Relaxed structures: InAlO3

In InAlO3, a fraction x of the Al atoms was replaced by Ga. Every composition used one cell of 10 atoms with 2 of these sites, and the atoms and the lattice relaxed.

InAlO3 (R32), relaxed in PBE+D3(BJ) (GPAW):
{"group": "R32", "cell": {"a": 5.213, "c": 13.672}, "sites": [["Al", "6c", 0, 0, 0.1032], ["In", "6c", 0, 0, 0.3924], ["O", "9d", 0, 0.7291, 0], ["O", "9e", 0, 0.3376, 0.5]]}

InAlO3 (R32), relaxed in PBEsol (SIESTA):
{"group": "R32", "cell": {"a": 5.216, "c": 13.607}, "sites": [["Al", "6c", 0, 0, 0.1037], ["In", "6c", 0, 0, 0.3916], ["O", "9d", 0, 0.7313, 0], ["O", "9e", 0, 0.3374, 0.5]]}
